Relaxed structures: Ti4Ni4Ge3Si

In Ti4Ni4Ge3Si, one Ni atom in 8 (site 1 of 4) was replaced by Fe, Zn or Au. All runs used one cell of 24 atoms, in which the atoms and the lattice relaxed.

Ti4Ni4Ge3Si (Pm), relaxed in r2SCAN:
{"group": "Pm", "cell": {"a": 6.208, "b": 3.7, "c": 7.065, "beta": 90.26}, "sites": [["Ge", "1a", 0.2411, 0, 0.3778], ["Ge", "1a", 0.7404, 0, 0.12], ["Ge", "1b", 0.7589, 0.5, 0.6221], ["Ni", "1a", 0.3569, 0, 0.053], ["Ni", "1a", 0.863, 0, 0.4404], ["Ni", "1b", 0.1425, 0.5, 0.5676], ["Ni", "1b", 0.63, 0.5, 0.9395], ["Si", "1b", 0.2626, 0.5, 0.8807], ["Ti", "1a", 0.4732, 0, 0.6875], ["Ti", "1a", 0.9811, 0, 0.8156], ["Ti", "1b", 0.026, 0.5, 0.183], ["Ti", "1b", 0.5243, 0.5, 0.3129]]}

Ti4Ni4Ge3Si (Pm), relaxed in PBEsol:
{"group": "Pm", "cell": {"a": 6.161, "b": 3.682, "c": 7.045, "beta": 90.25}, "sites": [["Ge", "1a", 0.2415, 0, 0.377], ["Ge", "1a", 0.7406, 0, 0.1209], ["Ge", "1b", 0.7588, 0.5, 0.6228], ["Ni", "1a", 0.3562, 0, 0.0529], ["Ni", "1a", 0.8619, 0, 0.4409], ["Ni", "1b", 0.1432, 0.5, 0.5664], ["Ni", "1b", 0.6316, 0.5, 0.9401], ["Si", "1b", 0.2621, 0.5, 0.8798], ["Ti", "1a", 0.4727, 0, 0.6868], ["Ti", "1a", 0.9794, 0, 0.816], ["Ti", "1b", 0.0267, 0.5, 0.1827], ["Ti", "1b", 0.5253, 0.5, 0.3136]]}

Ti4Ni4Ge3Si (Pm), relaxed in r2SCAN+rVV10:
{"group": "Pm", "cell": {"a": 6.189, "b": 3.69, "c": 7.049, "beta": 90.26}, "sites": [["Ge", "1a", 0.2411, 0, 0.3777], ["Ge", "1a", 0.7403, 0, 0.1202], ["Ge", "1b", 0.759, 0.5, 0.6222], ["Ni", "1a", 0.3568, 0, 0.0532], ["Ni", "1a", 0.8627, 0, 0.4404], ["Ni", "1b", 0.1426, 0.5, 0.5673], ["Ni", "1b", 0.6304, 0.5, 0.9395], ["Si", "1b", 0.2626, 0.5, 0.8805], ["Ti", "1a", 0.4731, 0, 0.6872], ["Ti", "1a", 0.9807, 0, 0.8157], ["Ti", "1b", 0.026, 0.5, 0.1829], ["Ti", "1b", 0.5245, 0.5, 0.3131]]}

Ti4Ni4Ge3Si (Pm), relaxed in HSE06:
{"group": "Pm", "cell": {"a": 6.2, "b": 3.685, "c": 7.053, "beta": 90.25}, "sites": [["Ge", "1a", 0.2418, 0, 0.3771], ["Ge", "1a", 0.7409, 0, 0.1205], ["Ge", "1b", 0.7583, 0.5, 0.6227], ["Ni", "1a", 0.3569, 0, 0.0532], ["Ni", "1a", 0.863, 0, 0.4402], ["Ni", "1b", 0.1427, 0.5, 0.5675], ["Ni", "1b", 0.6299, 0.5, 0.9395], ["Si", "1b", 0.2619, 0.5, 0.8804], ["Ti", "1a", 0.4731, 0, 0.6879], ["Ti", "1a", 0.9811, 0, 0.8152], ["Ti", "1b", 0.0259, 0.5, 0.1831], ["Ti", "1b", 0.5246, 0.5, 0.3127]]}

Fe substituting for Ni (site 1 of 4) in Ti4Ni4Ge3Si (Pm), 1 in 8, spin-polarized, relaxed in r2SCAN:
24
Lattice="-6.2107 -3.7049 -0.008 6.2107 -3.7049 0.008 0.0091 3.7049 7.0856" pbc="T T T"
Ni -2.217 -3.694 0.378
Ni 3.993 -3.716 0.386
Ge -4.596 -3.703 0.837
Ge 1.615 -3.707 0.845
Ti -0.145 -5.557 1.302
Ti -0.168 -1.852 1.296
Ti -3.245 -1.852 2.213
Ti 2.951 -1.852 2.207
Ge -1.482 -3.72 2.666
Ge -1.482 0.015 2.666
Ni 0.879 -3.703 3.114
Ni 0.879 -0.002 3.114
Fe -0.902 -1.852 4.034
Ni 5.323 -1.852 4.037
Ge -4.734 -1.852 4.405
Ge 1.522 -1.852 4.405
Ti -2.917 -0.031 4.868
Ti 3.293 0.031 4.876
Ti 0.111 -3.668 5.774
Ti 0.111 -0.037 5.774
Si -1.625 1.852 6.236
Si -1.649 -1.852 6.276
Ni 2.307 -1.852 6.654
Ni 2.288 1.852 6.665

Fe substituting for Ni (site 1 of 4) in Ti4Ni4Ge3Si (Pm), 1 in 8, spin-polarized, relaxed in PBEsol:
24
Lattice="-6.1606 -3.6835 0.0022 6.1606 -3.6835 -0.0022 -0.0026 3.6835 7.0466" pbc="T T T"
Ni -2.191 -3.671 0.385
Ni 3.969 -3.695 0.383
Ge -4.565 -3.676 0.835
Ge 1.596 -3.691 0.833
Ti -0.159 -5.525 1.302
Ti -0.166 -1.842 1.309
Ti -3.241 -1.842 2.222
Ti 2.939 -1.842 2.187
Ge -1.471 -3.673 2.671
Ge -1.471 -0.01 2.671
Ni 0.876 -3.675 3.092
Ni 0.876 -0.009 3.092
Fe -0.875 -1.842 4.038
Ni 5.257 -1.842 3.991
Ge -4.719 -1.842 4.396
Ge 1.507 -1.842 4.371
Ti -2.899 -0.046 4.839
Ti 3.262 0.046 4.837
Ti 0.094 -3.627 5.719
Ti 0.094 -0.057 5.719
Si -1.643 -1.842 6.23
Si -1.618 1.842 6.196
Ni 2.27 -1.842 6.608
Ni 2.25 1.842 6.631

Fe substituting for Ni (site 1 of 4) in Ti4Ni4Ge3Si (Pm), 1 in 8, spin-polarized, relaxed in r2SCAN+rVV10:
24
Lattice="-6.192 -3.6943 -0.0071 6.192 -3.6943 0.0071 0.0081 3.6943 7.0702" pbc="T T T"
Ni -2.211 -3.683 0.378
Ni 3.981 -3.706 0.386
Ge -4.582 -3.692 0.836
Ge 1.61 -3.696 0.844
Ti -0.145 -5.541 1.3
Ti -0.168 -1.847 1.294
Ti -3.237 -1.847 2.21
Ti 2.941 -1.847 2.203
Ge -1.478 -3.708 2.66
Ge -1.478 0.014 2.66
Ni 0.877 -3.691 3.106
Ni 0.877 -0.003 3.106
Fe -0.898 -1.847 4.028
Ni 5.305 -1.847 4.025
Ge -4.721 -1.847 4.397
Ge 1.518 -1.847 4.396
Ti -2.909 -0.032 4.855
Ti 3.283 0.032 4.862
Ti 0.112 -3.656 5.762
Ti 0.112 -0.038 5.762
Si -1.62 1.847 6.22
Si -1.644 -1.847 6.263
Ni 2.298 -1.847 6.639
Ni 2.277 1.847 6.65

Fe substituting for Ni (site 1 of 4) in Ti4Ni4Ge3Si (Pm), 1 in 8, spin-polarized, relaxed in HSE06:
24
Lattice="-6.2056 -3.7002 -0.0151 6.2056 -3.7002 0.0151 0.0172 3.7002 7.0846" pbc="T T T"
Ni -2.219 -3.692 0.367
Ni 3.986 -3.708 0.382
Ge -4.591 -3.702 0.842
Ge 1.614 -3.699 0.857
Ti -0.133 -5.55 1.295
Ti -0.172 -1.85 1.31
Ti -3.225 -1.85 2.193
Ti 2.932 -1.85 2.211
Ge -1.491 -3.743 2.639
Ge -1.491 0.043 2.639
Ni 0.877 -3.708 3.119
Ni 0.877 0.008 3.119
Fe -0.925 -1.85 4.007
Ni 5.328 -1.85 4.052
Ge -4.702 -1.85 4.401
Ge 1.533 -1.85 4.411
Ti -2.914 -0.002 4.872
Ti 3.291 0.002 4.887
Ti 0.13 -3.667 5.787
Ti 0.13 -0.033 5.787
Si -1.602 1.85 6.244
Si -1.638 -1.85 6.267
Ni 2.313 -1.85 6.664
Ni 2.299 1.85 6.663

Zn substituting for Ni (site 1 of 4) in Ti4Ni4Ge3Si (Pm), 1 in 8, relaxed in r2SCAN:
24
Lattice="-6.212 -3.7263 -0.0253 6.212 -3.7263 0.0253 0.029 3.7263 7.1044" pbc="T T T"
Ni 3.992 -3.752 0.387
Ni -2.22 -3.701 0.361
Ge -4.591 -3.724 0.837
Ge 1.621 -3.728 0.862
Ti -0.165 -1.863 1.247
Ti -0.125 -5.589 1.311
Ti -3.224 -1.863 2.191
Ti 2.934 -1.863 2.216
Ge -1.486 -3.774 2.635
Ge -1.486 0.048 2.635
Ni 0.881 -3.722 3.135
Ni 0.881 -0.004 3.135
Zn -0.93 -1.863 4.03
Ni 5.346 -1.863 4.059
Ge -4.687 -1.863 4.385
Ge 1.552 -1.863 4.437
Ti -2.919 0.008 4.884
Ti 3.293 -0.008 4.909
Ti 0.156 -3.731 5.821
Ti 0.156 0.005 5.821
Si -1.605 1.863 6.234
Si -1.642 -1.863 6.347
Ni 2.327 -1.863 6.689
Ni 2.291 1.863 6.681

Zn substituting for Ni (site 1 of 4) in Ti4Ni4Ge3Si (Pm), 1 in 8, relaxed in PBEsol:
24
Lattice="-6.165 -3.7098 -0.0252 6.165 -3.7098 0.0252 0.0287 3.7098 7.0809" pbc="T T T"
Ni -2.199 -3.683 0.359
Ni 3.966 -3.737 0.384
Ge -4.558 -3.708 0.84
Ge 1.607 -3.712 0.866
Ti -0.168 -1.855 1.242
Ti -0.128 -5.565 1.306
Ti -3.205 -1.855 2.19
Ti 2.907 -1.855 2.213
Ge -1.477 -3.758 2.622
Ge -1.477 0.048 2.622
Ni 0.88 -3.706 3.129
Ni 0.88 -0.004 3.129
Zn -0.925 -1.855 4.011
Ni 5.301 -1.855 4.036
Ge -4.652 -1.855 4.376
Ge 1.544 -1.855 4.426
Ti -2.896 0.006 4.864
Ti 3.269 -0.006 4.889
Ti 0.164 -3.712 5.803
Ti 0.164 0.002 5.803
Si -1.589 1.855 6.206
Si -1.627 -1.855 6.321
Ni 2.298 -1.855 6.671
Ni 2.263 1.855 6.663

Zn substituting for Ni (site 1 of 4) in Ti4Ni4Ge3Si (Pm), 1 in 8, relaxed in r2SCAN+rVV10:
24
Lattice="-6.193 -3.7159 -0.0253 6.193 -3.7159 0.0253 0.029 3.7159 7.0877" pbc="T T T"
Ni -2.213 -3.691 0.362
Ni 3.98 -3.741 0.387
Ge -4.576 -3.714 0.837
Ge 1.617 -3.718 0.862
Ti -0.165 -1.858 1.244
Ti -0.125 -5.574 1.307
Ti -3.214 -1.858 2.189
Ti 2.925 -1.858 2.213
Ge -1.481 -3.764 2.628
Ge -1.481 0.048 2.628
Ni 0.878 -3.711 3.128
Ni 0.878 -0.005 3.128
Zn -0.926 -1.858 4.018
Ni 5.329 -1.858 4.048
Ge -4.674 -1.858 4.375
Ge 1.548 -1.858 4.428
Ti -2.91 0.007 4.87
Ti 3.283 -0.007 4.896
Ti 0.158 -3.721 5.808
Ti 0.158 0.005 5.808
Si -1.6 1.858 6.218
Si -1.637 -1.858 6.329
Ni 2.317 -1.858 6.674
Ni 2.282 1.858 6.666

Zn substituting for Ni (site 1 of 4) in Ti4Ni4Ge3Si (Pm), 1 in 8, relaxed in HSE06:
24
Lattice="-6.2007 -3.7149 -0.0263 6.2007 -3.7149 0.0263 0.0302 3.7149 7.0967" pbc="T T T"
Ni -2.22 -3.685 0.358
Ni 3.981 -3.745 0.384
Ge -4.589 -3.714 0.841
Ge 1.612 -3.716 0.867
Ti -0.17 -1.857 1.242
Ti -0.124 -5.572 1.315
Ti -3.224 -1.857 2.186
Ti 2.926 -1.857 2.209
Ge -1.489 -3.765 2.62
Ge -1.489 0.051 2.62
Ni 0.879 -3.705 3.135
Ni 0.879 -0.01 3.135
Zn -0.928 -1.857 4.021
Ni 5.338 -1.857 4.05
Ge -4.67 -1.857 4.385
Ge 1.562 -1.857 4.445
Ti -2.908 0.011 4.882
Ti 3.293 -0.011 4.908
Ti 0.157 -3.717 5.817
Ti 0.157 0.003 5.817
Si -1.592 1.857 6.219
Si -1.635 -1.857 6.343
Ni 2.325 -1.857 6.686
Ni 2.29 1.857 6.676

Au substituting for Ni (site 1 of 4) in Ti4Ni4Ge3Si (Pm), 1 in 8, relaxed in r2SCAN:
24
Lattice="-6.2416 -3.7342 -0.0426 6.2416 -3.7342 0.0426 0.0489 3.7342 7.1384" pbc="T T T"
Ni -2.236 -3.701 0.345
Ni 4.006 -3.767 0.388
Ge -4.61 -3.738 0.833
Ge 1.631 -3.73 0.875
Ti -0.105 -5.601 1.312
Ti -0.173 -1.867 1.253
Ti -3.268 -1.867 2.192
Ti 2.941 -1.867 2.234
Ge -1.513 -3.82 2.605
Ge -1.513 0.086 2.605
Ni 0.891 -3.741 3.152
Ni 0.891 0.007 3.152
Au -0.905 -1.867 4.065
Ni 5.389 -1.867 4.089
Ge -4.704 -1.867 4.404
Ge 1.63 -1.867 4.471
Ti -2.918 -0.003 4.895
Ti 3.324 0.003 4.937
Ti 0.186 -3.763 5.868
Ti 0.186 0.029 5.868
Si -1.598 1.867 6.248
Si -1.628 -1.867 6.422
Ni 2.356 -1.867 6.73
Ni 2.325 1.867 6.717

Au substituting for Ni (site 1 of 4) in Ti4Ni4Ge3Si (Pm), 1 in 8, relaxed in PBEsol:
24
Lattice="-6.1927 -3.7179 -0.0415 6.1927 -3.7179 0.0415 0.0474 3.7179 7.1141" pbc="T T T"
Ni -2.214 -3.684 0.344
Ni 3.978 -3.752 0.386
Ge -4.576 -3.722 0.836
Ge 1.617 -3.713 0.877
Ti -0.107 -5.577 1.306
Ti -0.175 -1.859 1.25
Ti -3.247 -1.859 2.191
Ti 2.914 -1.859 2.229
Ge -1.503 -3.804 2.593
Ge -1.503 0.086 2.593
Ni 0.889 -3.722 3.146
Ni 0.889 0.004 3.146
Au -0.9 -1.859 4.044
Ni 5.341 -1.859 4.065
Ge -4.669 -1.859 4.394
Ge 1.62 -1.859 4.459
Ti -2.892 -0.006 4.874
Ti 3.3 0.006 4.916
Ti 0.191 -3.741 5.847
Ti 0.191 0.023 5.847
Si -1.582 1.859 6.22
Si -1.614 -1.859 6.396
Ni 2.326 -1.859 6.712
Ni 2.295 1.859 6.697

Au substituting for Ni (site 1 of 4) in Ti4Ni4Ge3Si (Pm), 1 in 8, relaxed in r2SCAN+rVV10:
24
Lattice="-6.222 -3.7235 -0.0422 6.222 -3.7235 0.0422 0.0484 3.7235 7.1213" pbc="T T T"
Ni -2.229 -3.69 0.346
Ni 3.993 -3.757 0.388
Ge -4.596 -3.728 0.832
Ge 1.626 -3.719 0.875
Ti -0.104 -5.585 1.308
Ti -0.172 -1.862 1.251
Ti -3.258 -1.862 2.19
Ti 2.931 -1.862 2.23
Ge -1.508 -3.809 2.597
Ge -1.508 0.086 2.597
Ni 0.888 -3.73 3.145
Ni 0.888 0.006 3.145
Au -0.902 -1.862 4.054
Ni 5.372 -1.862 4.077
Ge -4.69 -1.862 4.395
Ge 1.625 -1.862 4.462
Ti -2.908 -0.004 4.881
Ti 3.314 0.004 4.923
Ti 0.187 -3.751 5.854
Ti 0.187 0.027 5.854
Si -1.593 1.862 6.231
Si -1.623 -1.862 6.406
Ni 2.346 -1.862 6.715
Ni 2.316 1.862 6.701

Au substituting for Ni (site 1 of 4) in Ti4Ni4Ge3Si (Pm), 1 in 8, relaxed in HSE06:
24
Lattice="-6.2332 -3.715 -0.044 6.2332 -3.715 0.044 0.0505 3.715 7.1303" pbc="T T T"
Ni -2.234 -3.685 0.343
Ni 3.999 -3.745 0.387
Ge -4.61 -3.719 0.839
Ge 1.623 -3.711 0.883
Ti -0.173 -1.858 1.247
Ti -0.111 -5.573 1.306
Ti -3.271 -1.858 2.192
Ti 2.932 -1.858 2.234
Ge -1.521 -3.801 2.593
Ge -1.521 0.086 2.593
Ni 0.887 -3.721 3.151
Ni 0.887 0.006 3.151
Au -0.894 -1.858 4.047
Ni 5.383 -1.858 4.083
Ge -4.69 -1.858 4.41
Ge 1.636 -1.858 4.479
Ti -2.908 -0.003 4.89
Ti 3.325 0.003 4.934
Ti 0.19 -3.741 5.863
Ti 0.19 0.026 5.863
Si -1.586 1.858 6.235
Si -1.617 -1.858 6.401
Ni 2.359 -1.858 6.728
Ni 2.33 1.858 6.714
